Relaxed structures: Gd2SiO5

In Gd2SiO5, one Gd atom in 8 (9-fold site) was replaced by Nd, Sm or Tb. All runs used one cell of 32 atoms, in which the atoms and the lattice relaxed.

Gd2SiO5 (P21/c), spin-polarized, relaxed in HISS:
{"group": "P2_1/c", "cell": {"a": 9.107, "b": 7.051, "c": 6.729, "beta": 107.51}, "sites": [["Gd", "4e", 0.0248, 0.1249, 0.2338], ["Gd", "4e", 0.3857, 0.1466, 0.0832], ["O", "4e", 0.1158, 0.1209, 0.9483], ["O", "4e", 0.1163, 0.6359, 0.9919], ["O", "4e", 0.2946, 0.0706, 0.357], ["O", "4e", 0.3673, 0.0418, 0.7453], ["O", "4e", 0.4043, 0.7339, 0.5479], ["Si", "4e", 0.2985, 0.5855, 0.0387]]}

Gd2SiO5 (P21/c), spin-polarized, relaxed in HSE06:
{"group": "P2_1/c", "cell": {"a": 9.136, "b": 7.081, "c": 6.743, "beta": 107.58}, "sites": [["Gd", "4e", 0.025, 0.125, 0.2331], ["Gd", "4e", 0.3855, 0.1478, 0.0831], ["O", "4e", 0.1155, 0.1209, 0.9479], ["O", "4e", 0.116, 0.636, 0.9913], ["O", "4e", 0.2942, 0.0716, 0.3563], ["O", "4e", 0.3673, 0.0425, 0.7458], ["O", "4e", 0.4052, 0.735, 0.5479], ["Si", "4e", 0.2984, 0.5851, 0.0385]]}

Nd substituting for Gd (9-fold site) in Gd2SiO5 (P21/c), 1 in 8, spin-polarized, relaxed in PBEsol:
32
Lattice="2.0272 -0.0017 -6.4209 0.0051 -7.0163 -0.0002 -9.1268 0.0067 0.0103" pbc="T T T"
O 0.974 -2.533 -6.354
Si -4.478 -4.119 -6.155
O 0.855 -6.185 -6.09
O -3.501 -5.39 -6.083
Gd -3.758 -1.023 -5.882
O -0.945 -4.017 -5.488
Gd -7.323 -0.864 -4.904
O -1.828 -6.721 -4.806
O -4.246 -3.187 -4.839
Gd 1.246 -4.387 -4.708
O -5.121 -0.473 -4.13
Gd -2.329 -4.541 -3.749
O -2.53 -1.927 -3.553
O -6.977 -2.655 -3.542
Si -1.609 -0.616 -3.471
O -7.05 -6.038 -3.258
O -0.026 -0.941 -3.149
Si -5.47 -6.384 -2.949
O -4.51 -5.099 -2.88
O -0.152 -4.357 -2.876
Nd -4.739 -2.481 -2.639
O -1.976 -6.528 -2.292
Gd -8.361 -2.624 -1.703
O -2.8 -3.84 -1.572
O -5.264 -0.267 -1.604
Gd 0.224 -6.142 -1.496
O -6.189 -3 -0.916
Gd -3.344 -5.983 -0.534
O -3.612 -1.642 -0.346
O -7.961 -0.83 -0.323
Si -2.625 -2.906 -0.246
O -8.085 -4.477 -0.032

Sm substituting for Gd (9-fold site) in Gd2SiO5 (P21/c), 1 in 8, spin-polarized, relaxed in PBEsol:
32
Lattice="2.0225 -0.0028 -6.4097 0.0043 -7.0125 -0.0017 -9.1197 0.0056 0.0058" pbc="T T T"
O 0.972 -2.534 -6.345
Si -4.477 -4.117 -6.153
O 0.851 -6.184 -6.078
O -3.504 -5.392 -6.087
Gd -3.761 -1.034 -5.868
O -0.949 -4.016 -5.483
Gd -7.316 -0.871 -4.895
O -1.835 -6.716 -4.804
O -4.253 -3.193 -4.832
Gd 1.248 -4.385 -4.697
O -5.121 -0.479 -4.123
Gd -2.339 -4.535 -3.749
O -2.547 -1.919 -3.556
O -6.968 -2.66 -3.539
Si -1.616 -0.614 -3.468
O -7.048 -6.04 -3.247
O -0.035 -0.947 -3.151
Si -5.466 -6.384 -2.946
O -4.507 -5.1 -2.872
O -0.159 -4.354 -2.874
Sm -4.714 -2.466 -2.611
O -1.979 -6.523 -2.29
Gd -8.346 -2.624 -1.711
O -2.812 -3.822 -1.58
O -5.247 -0.282 -1.607
Gd 0.221 -6.14 -1.495
O -6.176 -2.996 -0.925
Gd -3.344 -5.98 -0.535
O -3.607 -1.639 -0.351
O -7.952 -0.831 -0.328
Si -2.62 -2.903 -0.246
O -8.079 -4.474 -0.045

Sm substituting for Gd (9-fold site) in Gd2SiO5 (P21/c), 1 in 8, spin-polarized, relaxed in r2SCAN:
32
Lattice="2.0354 -0.0028 -6.4351 0.0048 -7.0689 -0.0015 -9.1513 0.0063 0.0142" pbc="T T T"
O 0.965 -2.558 -6.38
Si -4.481 -4.14 -6.169
O 0.862 -6.226 -6.103
O -3.508 -5.406 -6.098
Gd -3.765 -1.042 -5.879
O -0.944 -4.036 -5.51
Gd -7.349 -0.877 -4.909
O -1.833 -6.779 -4.816
O -4.267 -3.224 -4.847
Gd 1.269 -4.42 -4.715
O -5.138 -0.476 -4.122
Gd -2.346 -4.577 -3.768
O -2.557 -1.905 -3.562
O -6.988 -2.675 -3.545
Si -1.622 -0.611 -3.48
O -7.054 -6.092 -3.246
O -0.049 -0.955 -3.17
Si -5.48 -6.444 -2.949
O -4.522 -5.168 -2.878
O -0.154 -4.395 -2.885
Sm -4.727 -2.482 -2.617
O -1.98 -6.585 -2.305
Gd -8.383 -2.646 -1.71
O -2.821 -3.846 -1.58
O -5.271 -0.275 -1.609
Gd 0.236 -6.189 -1.5
O -6.194 -3.032 -0.915
Gd -3.358 -6.025 -0.542
O -3.618 -1.677 -0.351
O -7.98 -0.843 -0.32
Si -2.633 -2.934 -0.248
O -8.088 -4.507 -0.03

Sm substituting for Gd (9-fold site) in Gd2SiO5 (P21/c), 1 in 8, spin-polarized, relaxed in HISS:
32
Lattice="2.0318 -0.0017 -6.4084 0.0038 -7.0944 -0.0006 -9.1087 0.005 0.0226" pbc="T T T"
O 0.956 -2.577 -6.352
O 0.874 -6.24 -6.077
O -3.475 -5.395 -6.081
Si -4.447 -4.141 -6.137
Gd -3.738 -1.053 -5.848
O -0.925 -4.063 -5.49
Gd -7.327 -0.883 -4.884
O -1.83 -6.807 -4.795
O -4.231 -3.244 -4.814
Gd 1.28 -4.438 -4.695
O -5.121 -0.492 -4.096
Gd -2.329 -4.602 -3.748
O -6.952 -2.679 -3.518
O -2.56 -1.873 -3.524
Si -1.618 -0.598 -3.46
O -7.01 -6.124 -3.227
O -0.057 -0.952 -3.155
Si -5.448 -6.484 -2.932
O -4.492 -5.218 -2.873
O -0.14 -4.413 -2.872
Sm -4.72 -2.489 -2.611
O -1.956 -6.591 -2.298
Gd -8.357 -2.653 -1.691
O -2.819 -3.854 -1.575
O -5.237 -0.278 -1.597
Gd 0.254 -6.207 -1.494
O -6.17 -3.032 -0.896
Gd -3.342 -6.036 -0.538
O -3.612 -1.714 -0.327
O -7.952 -0.853 -0.311
Si -2.629 -2.958 -0.244
O -8.039 -4.513 -0.021

Sm substituting for Gd (9-fold site) in Gd2SiO5 (P21/c), 1 in 8, spin-polarized, relaxed in HSE06:
32
Lattice="2.048 -0.0033 -6.3781 0.0041 -7.2494 -0.0022 -9.1062 0.0055 0.0463" pbc="T T T"
O 0.972 -2.639 -6.336
Si -4.428 -4.199 -6.086
O 0.903 -6.372 -6.04
O -3.41 -5.423 -6.04
Gd -3.717 -1.13 -5.78
O -0.877 -4.184 -5.465
Gd -7.336 -0.914 -4.853
O -1.822 -6.954 -4.804
Gd 1.317 -4.547 -4.658
O -4.213 -3.318 -4.738
O -5.141 -0.539 -4.048
Gd -2.325 -4.754 -3.748
O -6.959 -2.735 -3.492
O -2.599 -1.825 -3.504
Si -1.61 -0.577 -3.447
O -6.999 -6.265 -3.177
O -0.053 -0.971 -3.149
Si -5.439 -6.661 -2.891
O -4.443 -5.419 -2.851
O -0.121 -4.517 -2.849
Sm -4.704 -2.495 -2.562
O -1.92 -6.703 -2.289
Gd -8.374 -2.702 -1.676
O -2.824 -3.931 -1.601
Gd 0.281 -6.336 -1.474
O -5.221 -0.282 -1.53
O -6.195 -3.064 -0.869
Gd -3.344 -6.119 -0.551
O -3.649 -1.834 -0.308
O -7.961 -0.878 -0.294
Si -2.626 -3.055 -0.245
O -8.031 -4.611 0.009
